Computed properties of AlTaGe2 (P3m1)

This crystal was built from AlVGe2 (P3m1; itself made from SiC by substitution) by replacing V by Ta.

GPAW relaxed the cell in PBE, with GPAW's PBE PAW data sets, plane waves to 500 eV, Gaussian smearing of 0.1 eV. A copy was also relaxed with the machine-learned potential PET-OMat-S.

Computing times, on virtual CPUs of a shared server
Method | k-points | One run
PBE (GPAW) | 10×10×7 | 73 s on 2 CPUs
LAK (VASP) | 10×10×7 | not given
PET-OMat-S | n/a | under 1 s on 1 CPU
One run is the wall time to compute the 4-atom cell from scratch, at fixed geometry with those k-points, plus any analysis of its bands, orbitals and charges, which differs between methods.

A machine-learned potential finds that this structure, once disturbed, distorts and gains at least 270 meV per atom. The density of states is a broadened average over interpolated bands, and can be 20% or more from the value at the Fermi level itself. The Fermi velocity is from interpolated bands, which at times puts it 10 to 20% too low.

The crystal is trigonal (P3m1). Its primitive cell in extended XYZ format, in Å:
4
Lattice="4.1847 0 0 -2.0923 3.624 0 0 0 5.3236" pbc="T T T"
Al 0 2.416 2.95
Ta 2.092 1.208 4.37
Ge 0 2.416 0.223
Ge 2.092 1.208 1.772

Formation energy (eV/atom): PBE gives 0.153, PET-OMat-S gives 0.208
Volume per atom (Å³): PBE gives 20.18, PET-OMat-S gives 19.80
Density of states at E_F (states/eV per atom): PBE gives 0.23
Mean Fermi velocity (10⁵ m/s): PBE gives 3.4

It has no band gap in PBE, and the states at the Fermi level are mainly Ta d.

At 0 K, PET-OMat-S finds it unstable against strain. In PBE it is unstable against its elements.